Computed properties of Ta3TiW2C3 (P3m1)

Ta3TiW2C3 was built from Ta3NbW2C3 (P3m1; itself made from Ta2C by substitution) by replacing Nb by Ti.

Method
r2SCAN: meta-GGA DFT (our DFT code), gave the structure
HSE06: hybrid DFT (our DFT code), relaxed for itself
PBEsol: plane-wave DFT (our DFT code), relaxed for itself
PET-OMat-S: machine-learned potential, relaxed for itself

Computing times, on virtual CPUs of a shared AMD EPYC server
Method | k-points | One run
r2SCAN (our DFT code) | 12×12×2 | 58 s on 1 CPU
PBEsol (our DFT code) | 12×12×2 | 33 s on 1 CPU
r2SCAN+rVV10 (VASP) | 12×12×2 | not given
HSE06 (our DFT code) | 11×11×2 | 66 s on 4 CPUs
HISS (our DFT code) | 11×11×2 | 66 s on 4 CPUs
PET-OMat-S | n/a | under 1 s on 1 CPU
One run is the wall time to compute the 9-atom cell from scratch, at fixed geometry with those k-points, plus any analysis of its bands, orbitals and charges, which differs between methods.

The formation energy's elemental references include diamond-cubic C. HSE06 tends to make a metal's bands too wide and its moments too large, so a GGA is often nearer to measurement. The density of states is a broadened average over interpolated bands, and can be 20% or more from the value at the Fermi level itself.

Properties
Formation energy (eV/atom): r2SCAN gives −0.511, HSE06 gives −0.533, PBEsol gives −0.479, PET-OMat-S gives −0.450
Volume per atom (Å³): r2SCAN gives 13.20, HSE06 gives 13.09, PBEsol gives 13.00, PET-OMat-S gives 13.36
Density of states at E_F (states/eV per atom): r2SCAN gives 0.44, HSE06 gives 0.35, PBEsol gives 0.49
Highest phonon at Γ (cm⁻¹): PBEsol gives 678, PET-OMat-S gives 648

It has no band gap in r2SCAN, and the states at the Fermi level are mainly Ta d, W d and Ti d. It has none in HSE06 or HISS either.

Stability
At 0 K, PBEsol finds it unstable against strain.

Structure
data_Ta3TiW2C3
_symmetry_space_group_name_H-M 'P3m1'
_symmetry_Int_Tables_number 156
_cell_length_a 3.084
_cell_length_b 3.084
_cell_length_c 14.424
_cell_angle_alpha 90
_cell_angle_beta 90
_cell_angle_gamma 120
loop_
_atom_site_label
_atom_site_fract_x
_atom_site_fract_y
_atom_site_fract_z
C1 0.3333 0.6667 0.9969
C2 0.3333 0.6667 0.3359
C3 0.3333 0.6667 0.6663
Ti1 0 0 0.2524
Ta1 0.6667 0.3333 0.0841
Ta2 0.6667 0.3333 0.4218
Ta3 0 0 0.9099
W1 0 0 0.5851
W2 0.6667 0.3333 0.7477